Relaxed structures: Mn3GeC

In Mn3GeC, one Ge atom in 7 was replaced by Al, Sb or Pb. All runs used one cell of 35 atoms, in which the atoms and the lattice relaxed.

Mn3GeC (R-3m), spin-polarized, relaxed in r2SCAN:
{"group": "R-3m", "cell": {"a": 5.709, "c": 6.989}, "sites": [["C", "3b", 0, 0, 0.5], ["Ge", "3a", 0, 0, 0], ["Mn", "9e", 0, 0.5, 0]]}

Mn3GeC (R-3m), spin-polarized, relaxed in PBEsol:
{"group": "R-3m", "cell": {"a": 5.293, "c": 6.484}, "sites": [["C", "3b", 0, 0, 0.5], ["Ge", "3a", 0, 0, 0], ["Mn", "9e", 0, 0.5, 0]]}

Al substituting for Ge in Mn3GeC (R-3m), 1 in 7, spin-polarized, relaxed in r2SCAN:
{"group": "R-3", "cell": {"a": 15.059, "c": 6.961}, "sites": [["Al", "3a", 0, 0, 0], ["C", "3b", 0, 0, 0.5], ["C", "18f", 0.0476, 0.2381, 0.1665], ["Ge", "18f", 0.0476, 0.2382, 0.6661], ["Mn", "9e", 0, 0.5, 0], ["Mn", "18f", 0.0231, 0.1175, 0.33], ["Mn", "18f", 0.0234, 0.6178, 0.3356], ["Mn", "18f", 0.0699, 0.8595, 0.0007]]}

Al substituting for Ge in Mn3GeC (R-3m), 1 in 7, spin-polarized, relaxed in PBEsol:
{"group": "R-3", "cell": {"a": 14.012, "c": 6.486}, "sites": [["Al", "3a", 0, 0, 0], ["C", "3b", 0, 0, 0.5], ["C", "18f", 0.0475, 0.2376, 0.1666], ["Ge", "18f", 0.0474, 0.2374, 0.6679], ["Mn", "9e", 0, 0.5, 0], ["Mn", "18f", 0.024, 0.6196, 0.3319], ["Mn", "18f", 0.0242, 0.1197, 0.335], ["Mn", "18f", 0.0724, 0.8563, 0.9991]]}

Sb substituting for Ge in Mn3GeC (R-3m), 1 in 7, spin-polarized, relaxed in r2SCAN:
{"group": "R-3", "cell": {"a": 15.139, "c": 7.002}, "sites": [["C", "3b", 0, 0, 0.5], ["C", "18f", 0.0476, 0.2383, 0.1668], ["Ge", "18f", 0.0474, 0.2381, 0.667], ["Mn", "9e", 0, 0.5, 0], ["Mn", "18f", 0.0249, 0.6209, 0.3288], ["Mn", "18f", 0.0263, 0.1224, 0.34], ["Mn", "18f", 0.074, 0.8536, 0.998], ["Sb", "3a", 0, 0, 0]]}

Sb substituting for Ge in Mn3GeC (R-3m), 1 in 7, spin-polarized, relaxed in PBEsol:
{"group": "R-3", "cell": {"a": 14.051, "c": 6.507}, "sites": [["C", "3b", 0, 0, 0.5], ["C", "18f", 0.0477, 0.2385, 0.1668], ["Ge", "18f", 0.0475, 0.2386, 0.6663], ["Mn", "9e", 0, 0.5, 0], ["Mn", "18f", 0.024, 0.6196, 0.3324], ["Mn", "18f", 0.0242, 0.1207, 0.3371], ["Mn", "18f", 0.0727, 0.8552, 0.9995], ["Sb", "3a", 0, 0, 0]]}

Pb substituting for Ge in Mn3GeC (R-3m), 1 in 7, spin-polarized, relaxed in r2SCAN:
{"group": "R-3", "cell": {"a": 15.182, "c": 7.022}, "sites": [["C", "3a", 0, 0, 0], ["C", "18f", 0.0476, 0.238, 0.6667], ["Ge", "18f", 0.0471, 0.2375, 0.1682], ["Mn", "9d", 0, 0.5, 0.5], ["Mn", "18f", 0.0245, 0.6211, 0.8295], ["Mn", "18f", 0.0258, 0.123, 0.8422], ["Mn", "18f", 0.0743, 0.8522, 0.4989], ["Pb", "3b", 0, 0, 0.5]]}

Pb substituting for Ge in Mn3GeC (R-3m), 1 in 7, spin-polarized, relaxed in PBEsol:
{"group": "R-3", "cell": {"a": 14.085, "c": 6.521}, "sites": [["C", "3a", 0, 0, 0], ["C", "18f", 0.0476, 0.2381, 0.6664], ["Ge", "18f", 0.0471, 0.2381, 0.167], ["Mn", "9d", 0, 0.5, 0.5], ["Mn", "18f", 0.0242, 0.6206, 0.8306], ["Mn", "18f", 0.0249, 0.1225, 0.8416], ["Mn", "18f", 0.0746, 0.853, 0.4976], ["Pb", "3b", 0, 0, 0.5]]}
